Orthorhombic Nb2TaVO8 from first principles

This crystal was derived from Nb2WVO8 (Cmm2; itself made from NbO2 by substitution) by replacing W by Ta.

How was it computed?
We optimised the atoms and lattice with plane-wave PBEsol, keeping the symmetry. We then ran the hybrid HSEsol on the result. For comparison we relaxed it with the machine-learned potential PET-OMat-S.

Computing times, on virtual CPUs of a shared Intel Xeon (Granite Rapids) server
Method | k-points | One run
PBEsol | 6×6×5 | 1.7 min on 2 CPUs
r2SCAN | 6×6×5 | 2.1 min on 2 CPUs
HSEsol | 4×4×3 | 4 min on 4 CPUs
PET-OMat-S | n/a | under 1 s on 1 CPU
One run is the wall time to compute the 12-atom cell from scratch, at fixed geometry with those k-points, plus any analysis of its bands, orbitals and charges, which differs between methods.

Bulk Nb2TaVO8 was computed with parallel spins. At its relaxed geometry under PBEsol, the lower of two antiparallel starts ends about 55 meV per magnetic atom lower, so the moment, gap and stability given are not the ground state's.

What does the calculation predict?
Formation energy (eV/atom): PBEsol gives −2.615
Spin moment per atom (μB): PBEsol gives 0.26, HSEsol gives 0.33
Volume per atom (Å³): PBEsol gives 11.30, PET-OMat-S gives 12.11
Bulk modulus (GPa): PET-OMat-S gives 180

It has no band gap in PBEsol, and the states at the Fermi level are mainly Nb d and V d.

What is known of its stability?
At 0 K, PET-OMat-S finds it unstable, with imaginary vibration in a supercell of 48 atoms (down to 45i cm⁻¹).

Where are the atoms?
The crystal is orthorhombic, Cmm2 (No. 35), with a = 6.729 Å, b = 6.791 Å, c = 5.935 Å. Its sites are O 4e (0, 0.293, 0.001), 4d (0.202, 0, 0.748), 4e (0, 0.297, 0.494), 4d (0.203, 0, 0.254); V 2a (0, 0, 0.002); Nb 2b (0, 1/2, 0.759), 2a (0, 0, 0.504); Ta 2b (0, 1/2, 0.242).